Relaxed structures: Al5PAs3Sb

Films of Al5PAs3Sb with (11-20) faces were cut to different thicknesses. Each has the bulk's composition, and bare surfaces. Indices refer to the conventional cell of the ordered crystal (R3m). The in-plane lattice was held at the bulk's, and all atoms relaxed.

Al5PAs3Sb (R3m), relaxed in r2SCAN:
{"group": "R3m", "cell": {"a": 4.054, "c": 49.772}, "sites": [["Al", "3a", 0, 0, 0.145], ["Al", "3a", 0, 0, 0.3507], ["Al", "3a", 0, 0, 0.5531], ["Al", "3a", 0, 0, 0.7497], ["Al", "3a", 0, 0, 0.9518], ["As", "3a", 0, 0, 0.0013], ["As", "3a", 0, 0, 0.4001], ["As", "3a", 0, 0, 0.6024], ["P", "3a", 0, 0, 0.7974], ["Sb", "3a", 0, 0, 0.1984]]}

The (11-20) surface of Al5PAs3Sb (R3m), 4.0 Å film, relaxed in r2SCAN:
20
Lattice="16.7554 0.0004 0 -0.9812 6.9533 0 0 0 15.0243" pbc="T T F"
Sb 9.203 4.992 5.999
As 13.186 0.948 6.308
As 16.115 3.7 6.326
As 2.305 6.43 6.331
P 6.201 2.156 6.502
Al 11.065 0.212 7.236
Al 6.97 4.236 7.22
Al 4.103 1.546 7.286
Al 13.987 3.029 7.274
Al 0.169 5.78 7.271
Al 3.612 5.023 7.738
Al 7.46 0.759 7.805
Al 0.66 2.304 7.754
Al 10.575 3.689 7.788
Al 13.496 6.506 7.75
P 5.711 5.633 8.522
As 16.605 0.223 8.698
As 2.796 2.954 8.693
As 12.696 4.425 8.716
Sb 9.694 1.516 9.025

The (11-20) surface of Al5PAs3Sb (R3m), 4.0 Å film, relaxed in PBEsol:
20
Lattice="16.7293 0 0 -0.9798 6.9437 0 0 0 15.0243" pbc="T T F"
Sb 9.177 5.001 5.991
As 13.156 0.952 6.286
As 16.083 3.702 6.301
As 2.297 6.427 6.304
P 6.188 2.157 6.479
Al 6.969 4.22 7.248
Al 11.058 0.198 7.273
Al 4.101 1.539 7.305
Al 13.971 3.017 7.298
Al 0.174 5.769 7.292
Al 0.664 2.297 7.732
Al 3.611 5.011 7.719
Al 13.481 6.489 7.726
Al 7.459 0.749 7.776
Al 10.568 3.67 7.751
P 5.698 5.629 8.546
As 16.573 0.23 8.723
As 2.787 2.955 8.72
As 12.666 4.424 8.738
Sb 9.667 1.529 9.033

The (11-20) surface of Al5PAs3Sb (R3m), 6.1 Å film, relaxed in r2SCAN:
30
Lattice="16.7554 0.0004 0 -0.9812 6.9533 0 0 0 17.0487" pbc="T T F"
Sb 9.328 4.775 6.038
As 13.441 0.717 6.307
As -0.459 3.504 6.319
As 2.498 6.25 6.323
P 6.267 2.096 6.45
Al 11.116 0.211 6.755
Al 4.065 1.567 6.926
Al 14.006 2.996 6.911
Al 6.865 4.308 6.927
Al 0.2 5.76 6.913
As 16.675 0.166 8.524
Al 7.027 1.154 8.524
Sb 9.68 1.521 8.524
Al 0.339 2.629 8.524
As 2.801 2.934 8.524
Al 10.239 4.105 8.524
As 12.729 4.356 8.524
Al 3.323 5.376 8.524
P 5.718 5.673 8.524
Al 13.224 6.807 8.524
Al 4.065 1.567 10.123
Al 14.006 2.996 10.138
Al 6.865 4.308 10.122
Al 0.2 5.76 10.136
Al 11.116 0.211 10.294
P 6.267 2.096 10.598
As 13.441 0.717 10.741
As -0.459 3.504 10.73
As 2.498 6.25 10.726
Sb 9.328 4.775 11.011

The (11-20) surface of Al5PAs3Sb (R3m), 6.1 Å film, relaxed in PBEsol:
30
Lattice="16.7293 0 0 -0.9798 6.9437 0 0 0 17.0487" pbc="T T F"
Sb 9.314 4.764 6.036
As 13.427 0.704 6.294
As -0.451 3.487 6.303
As 2.51 6.228 6.307
P 6.265 2.086 6.434
Al 11.1 0.204 6.79
Al 4.063 1.557 6.948
Al 13.987 2.983 6.935
Al 0.211 5.743 6.936
Al 6.862 4.296 6.952
As 16.642 0.175 8.524
Al 6.993 1.167 8.524
Sb 9.645 1.543 8.524
Al 0.32 2.641 8.524
As 2.787 2.942 8.524
Al 10.204 4.134 8.524
As 12.697 4.363 8.524
Al 3.309 5.386 8.524
P 5.703 5.678 8.524
Al 13.19 6.815 8.524
Al 4.063 1.557 10.101
Al 13.987 2.983 10.114
Al 6.862 4.296 10.097
Al 0.211 5.743 10.113
Al 11.1 0.204 10.258
P 6.265 2.086 10.615
As -0.451 3.487 10.746
As 2.51 6.228 10.742
As 13.427 0.704 10.755
Sb 9.314 4.764 11.013

The (11-20) surface of Al5PAs3Sb (R3m), 8.1 Å film, relaxed in r2SCAN:
40
Lattice="16.7554 0.0004 0 -0.9812 6.9533 0 0 0 19.073" pbc="T T F"
Sb 9.3 4.787 5.895
As 13.436 0.716 6.29
As -0.422 3.495 6.317
As 2.477 6.264 6.319
P 6.284 2.082 6.514
Al 11.137 0.137 6.814
Al 14.08 2.946 7.009
Al 6.941 4.268 7.043
Al 0.226 5.719 7.036
Al 4.105 1.525 7.06
Al 10.344 4.009 8.243
Al 0.415 2.56 8.43
Al 3.37 5.316 8.406
Al 13.248 6.741 8.422
Al 7.1 1.078 8.482
As 12.787 4.304 8.548
As 16.681 0.128 8.581
Sb 9.741 1.47 8.572
As 2.86 2.895 8.606
P 5.743 5.621 8.565
As 13.277 0.827 10.525
P 6.234 2.145 10.508
As 16.191 3.605 10.492
Sb 9.25 4.946 10.501
As 2.369 6.371 10.467
Al 6.61 4.554 10.591
Al -0.076 6.036 10.643
Al 3.861 1.839 10.667
Al 13.739 3.264 10.651
Al 10.835 0.532 10.83
Al 7.432 0.791 12.03
Al 0.717 2.242 12.037
Al 3.615 5.001 12.013
Al 13.589 6.423 12.064
Al 10.647 3.613 12.259
P 5.794 5.559 12.559
As 0.069 0.018 12.756
As 2.968 2.787 12.754
As 12.945 4.193 12.783
Sb 9.791 1.31 13.178

The (11-20) surface of Al5PAs3Sb (R3m), 8.1 Å film, relaxed in PBEsol:
40
Lattice="16.7293 0 0 -0.9798 6.9437 0 0 0 19.073" pbc="T T F"
Sb 9.281 4.787 5.876
As 13.412 0.708 6.275
As -0.41 3.483 6.299
As 2.477 6.253 6.298
P 6.288 2.071 6.506
Al 11.122 0.121 6.87
Al 4.112 1.51 7.104
Al 14.074 2.926 7.052
Al 6.958 4.246 7.091
Al 0.239 5.698 7.08
Al 10.318 4.015 8.216
Al 0.407 2.566 8.427
Al 3.361 5.32 8.395
Al 13.211 6.74 8.419
Al 7.08 1.079 8.489
As 16.642 0.137 8.596
Sb 9.715 1.481 8.607
As 2.85 2.902 8.625
As 12.756 4.304 8.559
P 5.73 5.619 8.572
As 2.361 6.374 10.448
As 13.246 0.832 10.514
P 6.219 2.147 10.501
As 16.152 3.609 10.477
Sb 9.225 4.953 10.466
Al 6.59 4.551 10.584
Al -0.083 6.038 10.646
Al 3.851 1.848 10.678
Al 13.701 3.268 10.654
Al 10.808 0.543 10.857
Al 7.448 0.775 11.982
Al 0.729 2.226 11.993
Al 3.622 4.981 11.969
Al 13.584 6.398 12.021
Al 10.632 3.592 12.203
P 5.798 5.543 12.567
As 0.079 0.011 12.774
As 2.967 2.781 12.775
As 12.923 4.18 12.798
Sb 9.771 1.315 13.197
